Relaxed structures: RuCoNi2Si8

Shear strain was applied to RuCoNi2Si8 between [100] and [010]. The strain is the decrease of the right angle between them, in hundredths of a radian. Indices refer to the conventional cell of the ordered crystal (Cm). Only the atoms relaxed in the strained cells.

RuCoNi2Si8 (Cm), +1.8% shear strain between [100] and [010], relaxed in PBE (VASP):
12
Lattice="6.426 -1.8586 -0.0003 6.4605 1.9745 -0.0003 -1.1517 -0.0104 6.6192" pbc="T T T"
Co 0.025 -0.001 0.086
Si 2.318 0.023 0.428
Si 7.051 0.057 1.25
Ni 9.391 0.082 1.622
Si 11.708 0.111 2.061
Si 3.541 0.026 2.818
Ni 5.825 0.052 3.296
Si 8.144 0.085 3.611
Si -0.069 -0.009 4.603
Ru 2.359 0.025 4.921
Si 4.763 0.049 5.445
Si 9.484 0.081 6.261

RuCoNi2Si8 (Cm), +3.6% shear strain between [100] and [010], relaxed in PBE (VASP):
12
Lattice="6.4087 -1.8006 -0.0003 6.4777 2.0325 -0.0003 -1.1517 -0.0207 6.6192" pbc="T T T"
Co 0.025 -0.001 0.085
Si 2.319 0.046 0.428
Si 7.05 0.114 1.25
Ni 9.391 0.164 1.623
Si 11.71 0.222 2.06
Si 3.539 0.052 2.819
Ni 5.825 0.104 3.296
Si 8.146 0.169 3.611
Si -0.07 -0.018 4.603
Ru 2.359 0.049 4.921
Si 4.763 0.099 5.444
Si 9.483 0.162 6.262

RuCoNi2Si8 (Cm), +5.4% shear strain between [100] and [010], relaxed in PBE (VASP):
12
Lattice="6.3915 -1.7426 -0.0003 6.495 2.0905 -0.0003 -1.1517 -0.0311 6.6192" pbc="T T T"
Co 0.025 -0.001 0.084
Si 2.32 0.068 0.428
Si 7.048 0.171 1.251
Ni 9.391 0.246 1.623
Si 11.712 0.333 2.059
Si 3.537 0.077 2.82
Ni 5.826 0.157 3.296
Si 8.149 0.254 3.611
Si -0.071 -0.027 4.603
Ru 2.358 0.074 4.923
Si 4.765 0.148 5.442
Si 9.481 0.243 6.263
